Trigonal WV2TaC4 from first principles

This crystal was modelled from TiV2TaC4 (R3m; itself made from TaC by substitution) by replacing Ti by W.

How was it computed?
Our DFT code relaxed the cell in r2SCAN, with our DFT code's soft PAW datasets, plane waves to 500 eV, Gaussian smearing of 0.1 eV. A copy was also relaxed with the hybrid HSE06 (our DFT code), PBEsol (our DFT code) and the machine-learned potential PET-OMat-S.

Computing times, on virtual CPUs of a shared AMD EPYC server
Method | k-points | One run
r2SCAN (our DFT code) | 14×14×14 | 3 min on 1 CPU
r2SCAN (VASP) | 14×14×14 | not given
PBEsol (our DFT code) | 14×14×14 | 2.1 min on 1 CPU
r2SCAN+SOC (our DFT code) | 14×14×14 | 3.6 min on 2 CPUs
HSE06 (our DFT code) | 11×11×11 | 78 s on 12 CPUs
HISS (our DFT code) | 11×11×11 | 2.8 min on 12 CPUs
PET-OMat-S | n/a | under 1 s on 1 CPU
PBEsol+DMFT (w2dynamics) | 12×12×12 | not given
One run is the wall time to compute the 8-atom cell from scratch, at fixed geometry with those k-points, plus any analysis of its bands, orbitals and charges, which differs between methods. DMFT's k-points and times are for primitive cells, which can have fewer atoms, and one run covers its bands and all the iterations of its loop.

The formation energy's elemental references include diamond-cubic C. HSE06 tends to make a metal's bands too wide and its moments too large, so a GGA is often nearer to measurement. The density of states is a broadened average over interpolated bands, and can be 20% or more from the value at the Fermi level itself.

Where are the atoms?
The crystal is trigonal (R3m). Its primitive cell in POSCAR format:
WV2TaC4
1.0
-3.0454 0 0
1.5227 -2.6374 0
1.5227 0.8791 9.8493
C W V Ta
4 1 2 1
Direct
0.242 0.621 0.863
0.7488 0.8744 0.6232
0.2568 0.1284 0.3853
0.7518 0.3759 0.1277
0.5027 0.7514 0.2541
0.493 0.2465 0.7395
0.0079 0.5039 0.5118
0.9969 0.9984 0.9953

What does the calculation predict?
Property | r2SCAN | HSE06 | PBEsol | PET-OMat-S
Formation energy (eV/atom) | −0.405 | −0.368 | −0.374 | −0.317
Volume per atom (Å³) | 9.89 | 9.70 | 9.71 | 9.99
Bulk modulus (GPa) | n/a | n/a | 333 | 291
Density of states at E_F (states/eV per atom) | 0.41 | 0.28 | 0.44 | n/a
Shear modulus (GPa) | n/a | n/a | 209 | 175
Debye temperature from elasticity (K) | n/a | n/a | 674 | 621

It has no band gap in r2SCAN. It has none in HSE06 or HISS either. SOGGA11 in the program VASP disagrees on the formation energy, giving −0.564 eV/atom. Dynamical mean-field theory (PBEsol+DMFT in w2dynamics; U = 4.9 eV and J = 0.64 eV on V d) describes the paramagnet at 600 K. Such results depend on U and J. The paramagnet is a Fermi liquid. It has a mass enhancement of 1.1 and no large unscreened d moment.

What is known of its stability?
At 0 K, PBEsol finds an imaginary vibration in a supercell of 1000 atoms, which may only come from too few k-points.